Relaxed structures: TlCu2InCl6

In TlCu2InCl6, one In atom in 4 was replaced by Al, Ti or Ge. All runs used one cell of 40 atoms, in which the atoms and the lattice relaxed.

Al substituting for In in TlCu2InCl6 (R-3), 1 in 4, relaxed in r2SCAN:
{"group": "R-3", "cell": {"a": 13.232, "c": 21.473}, "sites": [["Al", "3b", 0, 0, 0.5], ["Cl", "18f", 0.0018, 0.1822, 0.9003], ["Cl", "18f", 0.0018, 0.1456, 0.5633], ["Cl", "18f", 0.0052, 0.6829, 0.903], ["Cl", "18f", 0.0142, 0.8406, 0.7646], ["Cu", "6c", 0, 0, 0.2258], ["Cu", "18f", 0.0111, 0.5034, 0.2229], ["In", "9d", 0, 0.5, 0.5], ["Tl", "3a", 0, 0, 0], ["Tl", "9e", 0, 0.5, 0]]}

Al substituting for In in TlCu2InCl6 (R-3), 1 in 4, relaxed in PBEsol:
{"group": "R-3", "cell": {"a": 13.095, "c": 21.357}, "sites": [["Al", "3b", 0, 0, 0.5], ["Cl", "18f", 0.0008, 0.1803, 0.9008], ["Cl", "18f", 0.0017, 0.1469, 0.5635], ["Cl", "18f", 0.0042, 0.6796, 0.9026], ["Cl", "18f", 0.0112, 0.8391, 0.7649], ["Cu", "6c", 0, 0, 0.2266], ["Cu", "18f", 0.0103, 0.5033, 0.2236], ["In", "9d", 0, 0.5, 0.5], ["Tl", "3a", 0, 0, 0], ["Tl", "9e", 0, 0.5, 0]]}

Ti substituting for In in TlCu2InCl6 (R-3), 1 in 4, spin-polarized, relaxed in r2SCAN:
{"group": "R-3", "cell": {"a": 13.322, "c": 21.334}, "sites": [["Cl", "18f", 0.0043, 0.1826, 0.9014], ["Cl", "18f", 0.0055, 0.683, 0.9026], ["Cl", "18f", 0.0073, 0.1529, 0.5668], ["Cl", "18f", 0.0159, 0.8424, 0.7643], ["Cu", "6c", 0, 0, 0.2262], ["Cu", "18f", 0.0057, 0.5012, 0.2257], ["In", "9d", 0, 0.5, 0.5], ["Ti", "3b", 0, 0, 0.5], ["Tl", "3a", 0, 0, 0], ["Tl", "9e", 0, 0.5, 0]]}

Ti substituting for In in TlCu2InCl6 (R-3), 1 in 4, spin-polarized, relaxed in PBEsol:
{"group": "R-3", "cell": {"a": 13.148, "c": 21.327}, "sites": [["Cl", "18f", 0.0029, 0.1801, 0.9015], ["Cl", "18f", 0.0043, 0.6792, 0.9021], ["Cl", "18f", 0.006, 0.1523, 0.5664], ["Cl", "18f", 0.0121, 0.8401, 0.7649], ["Cu", "6c", 0, 0, 0.2264], ["Cu", "18f", 0.006, 0.5015, 0.2261], ["In", "9d", 0, 0.5, 0.5], ["Ti", "3b", 0, 0, 0.5], ["Tl", "3a", 0, 0, 0], ["Tl", "9e", 0, 0.5, 0]]}

Ge substituting for In in TlCu2InCl6 (R-3), 1 in 4, relaxed in r2SCAN:
{"group": "R-3", "cell": {"a": 13.341, "c": 21.569}, "sites": [["Cl", "18f", 0.001, 0.1603, 0.5674], ["Cl", "18f", 0.0035, 0.1792, 0.8992], ["Cl", "18f", 0.0056, 0.6859, 0.9028], ["Cl", "18f", 0.018, 0.8435, 0.7639], ["Cu", "6c", 0, 0, 0.2257], ["Cu", "18f", 0.0068, 0.501, 0.2256], ["Ge", "3b", 0, 0, 0.5], ["In", "9d", 0, 0.5, 0.5], ["Tl", "3a", 0, 0, 0], ["Tl", "9e", 0, 0.5, 0]]}

Ge substituting for In in TlCu2InCl6 (R-3), 1 in 4, relaxed in PBEsol:
{"group": "R-3", "cell": {"a": 13.168, "c": 21.51}, "sites": [["Cl", "18f", 0.0006, 0.8405, 0.4329], ["Cl", "18f", 0.0022, 0.176, 0.899], ["Cl", "18f", 0.0035, 0.6817, 0.9019], ["Cl", "18f", 0.0158, 0.8421, 0.7635], ["Cu", "6c", 0, 0, 0.2266], ["Cu", "18f", 0.0068, 0.5003, 0.2257], ["Ge", "3b", 0, 0, 0.5], ["In", "9d", 0, 0.5, 0.5], ["Tl", "3a", 0, 0, 0], ["Tl", "9e", 0, 0.5, 0]]}
